Relaxed structures: Cu

In pure Cu, every Cu atom was replaced by Fe, Ni, Rh or Pt. Each began in the structure of Cu, and the atoms and the lattice relaxed within its symmetry.

Fe (Fm-3m), relaxed in r2SCAN+rVV10 (VASP) (doubtful):
{"group": "Fm-3m", "cell": {"a": 3.405}, "sites": [["Fe", "4a", 0, 0, 0]]}
